Relaxed structures: Mn2FeAl

One point defect at a time was put into Mn2FeAl: Al vacancy; Al-on-Mn antisite (next to 4 Fe and 4 Mn); Mn-on-Fe antisite. The perfect cell has 32 atoms. Its lattice was held, and the atoms relaxed.

Mn2FeAl (F-43m), spin-polarized, relaxed in r2SCAN:
{"group": "F-43m", "cell": {"a": 5.98}, "sites": [["Al", "4c", 0.25, 0.25, 0.25], ["Fe", "4b", 0, 0, 0.5], ["Mn", "4a", 0, 0, 0], ["Mn", "4d", 0.25, 0.25, 0.75]]}

Mn2FeAl (F-43m), spin-polarized, relaxed in r2SCAN+rVV10:
{"group": "F-43m", "cell": {"a": 5.95}, "sites": [["Al", "4c", 0.25, 0.25, 0.25], ["Fe", "4b", 0, 0, 0.5], ["Mn", "4a", 0, 0, 0], ["Mn", "4d", 0.25, 0.25, 0.75]]}

A neutral Al vacancy in Mn2FeAl (F-43m), 32-atom cell, spin-polarized, relaxed in r2SCAN:
{"group": "F-43m", "cell": {"a": 11.959}, "sites": [["Al", "4b", 0, 0, 0.5], ["Al", "24g", 0.0082, 0.25, 0.25], ["Fe", "16e", 0.1231, 0.1231, 0.8769], ["Fe", "16e", 0.1239, 0.1239, 0.3761], ["Mn", "4c", 0.25, 0.25, 0.25], ["Mn", "4d", 0.25, 0.25, 0.75], ["Mn", "16e", 0.1029, 0.1029, 0.1029], ["Mn", "16e", 0.129, 0.129, 0.629], ["Mn", "24f", 0, 0, 0.2619]]}

A neutral Al vacancy in Mn2FeAl (F-43m), 32-atom cell, spin-polarized, relaxed in PBEsol (doubtful):
{"group": "F-43m", "cell": {"a": 11.303}, "sites": [["Al", "4b", 0, 0, 0.5], ["Al", "24g", 0.0062, 0.25, 0.25], ["Fe", "16e", 0.1216, 0.1216, 0.8784], ["Fe", "16e", 0.128, 0.128, 0.372], ["Mn", "4c", 0.25, 0.25, 0.25], ["Mn", "4d", 0.25, 0.25, 0.75], ["Mn", "16e", 0.0894, 0.0894, 0.0894], ["Mn", "16e", 0.1267, 0.1267, 0.6267], ["Mn", "24f", 0, 0, 0.2636]]}

A neutral Al vacancy in Mn2FeAl (F-43m), 32-atom cell, spin-polarized, relaxed in r2SCAN+rVV10:
{"group": "F-43m", "cell": {"a": 11.899}, "sites": [["Al", "4b", 0, 0, 0.5], ["Al", "24g", 0.0084, 0.25, 0.25], ["Fe", "16e", 0.1224, 0.1224, 0.8776], ["Fe", "16e", 0.1234, 0.1234, 0.3766], ["Mn", "4c", 0.25, 0.25, 0.25], ["Mn", "4d", 0.25, 0.25, 0.75], ["Mn", "16e", 0.1032, 0.1032, 0.1032], ["Mn", "16e", 0.1287, 0.1287, 0.6287], ["Mn", "24f", 0, 0, 0.2612]]}

A neutral Al-on-Mn antisite (next to 4 Fe and 4 Mn) in Mn2FeAl (F-43m), 32-atom cell, spin-polarized, relaxed in r2SCAN:
{"group": "F-43m", "cell": {"a": 11.959}, "sites": [["Al", "4a", 0, 0, 0], ["Al", "4b", 0, 0, 0.5], ["Al", "4d", 0.25, 0.25, 0.75], ["Al", "24g", 0.0013, 0.25, 0.25], ["Fe", "16e", 0.1246, 0.1246, 0.3754], ["Fe", "16e", 0.1268, 0.1268, 0.8732], ["Mn", "4c", 0.25, 0.25, 0.25], ["Mn", "16e", 0.125, 0.125, 0.625], ["Mn", "16e", 0.126, 0.126, 0.126], ["Mn", "24f", 0, 0, 0.2458]]}

A neutral Al-on-Mn antisite (next to 4 Fe and 4 Mn) in Mn2FeAl (F-43m), 32-atom cell, spin-polarized, relaxed in PBEsol (doubtful):
{"group": "F-43m", "cell": {"a": 11.303}, "sites": [["Al", "4a", 0, 0, 0], ["Al", "4b", 0, 0, 0.5], ["Al", "4d", 0.25, 0.25, 0.75], ["Al", "24g", 0.001, 0.25, 0.25], ["Fe", "16e", 0.1245, 0.1245, 0.3755], ["Fe", "16e", 0.1249, 0.1249, 0.8751], ["Mn", "4c", 0.25, 0.25, 0.25], ["Mn", "16e", 0.1229, 0.1229, 0.6229], ["Mn", "16e", 0.1251, 0.1251, 0.1251], ["Mn", "24f", 0, 0, 0.2482]]}

A neutral Al-on-Mn antisite (next to 4 Fe and 4 Mn) in Mn2FeAl (F-43m), 32-atom cell, spin-polarized, relaxed in r2SCAN+rVV10:
{"group": "F-43m", "cell": {"a": 11.899}, "sites": [["Al", "4a", 0, 0, 0], ["Al", "4b", 0, 0, 0.5], ["Al", "4d", 0.25, 0.25, 0.75], ["Al", "24g", 0.0021, 0.25, 0.25], ["Fe", "16e", 0.1251, 0.1251, 0.3749], ["Fe", "16e", 0.1264, 0.1264, 0.8736], ["Mn", "4c", 0.25, 0.25, 0.25], ["Mn", "16e", 0.1249, 0.1249, 0.6249], ["Mn", "16e", 0.1256, 0.1256, 0.1256], ["Mn", "24f", 0, 0, 0.2473]]}

A neutral Mn-on-Fe antisite in Mn2FeAl (F-43m), 32-atom cell, spin-polarized, relaxed in r2SCAN:
{"group": "F-43m", "cell": {"a": 11.959}, "sites": [["Al", "16e", 0.1228, 0.1228, 0.8772], ["Al", "16e", 0.1266, 0.1266, 0.3734], ["Fe", "4c", 0.25, 0.25, 0.25], ["Fe", "24f", 0, 0, 0.2497], ["Mn", "4a", 0, 0, 0], ["Mn", "4b", 0, 0, 0.5], ["Mn", "4d", 0.25, 0.25, 0.75], ["Mn", "16e", 0.1221, 0.1221, 0.6221], ["Mn", "16e", 0.1273, 0.1273, 0.1273], ["Mn", "24g", 0.0014, 0.25, 0.75]]}

A neutral Mn-on-Fe antisite in Mn2FeAl (F-43m), 32-atom cell, spin-polarized, relaxed in PBEsol (doubtful):
{"group": "F-43m", "cell": {"a": 11.303}, "sites": [["Al", "16e", 0.1225, 0.1225, 0.8775], ["Al", "16e", 0.1253, 0.1253, 0.3747], ["Fe", "4c", 0.25, 0.25, 0.25], ["Fe", "24f", 0, 0, 0.2521], ["Mn", "4a", 0, 0, 0], ["Mn", "4b", 0, 0, 0.5], ["Mn", "4d", 0.25, 0.25, 0.75], ["Mn", "16e", 0.1245, 0.1245, 0.1245], ["Mn", "16e", 0.1274, 0.1274, 0.6274], ["Mn", "24g", 0.0001, 0.25, 0.75]]}

A neutral Mn-on-Fe antisite in Mn2FeAl (F-43m), 32-atom cell, spin-polarized, relaxed in r2SCAN+rVV10:
{"group": "F-43m", "cell": {"a": 11.899}, "sites": [["Al", "16e", 0.123, 0.123, 0.877], ["Al", "16e", 0.1263, 0.1263, 0.3737], ["Fe", "4c", 0.25, 0.25, 0.25], ["Fe", "24f", 0, 0, 0.25], ["Mn", "4a", 0, 0, 0], ["Mn", "4b", 0, 0, 0.5], ["Mn", "4d", 0.25, 0.25, 0.75], ["Mn", "16e", 0.1224, 0.1224, 0.6224], ["Mn", "16e", 0.1267, 0.1267, 0.1267], ["Mn", "24g", 0.0009, 0.25, 0.75]]}
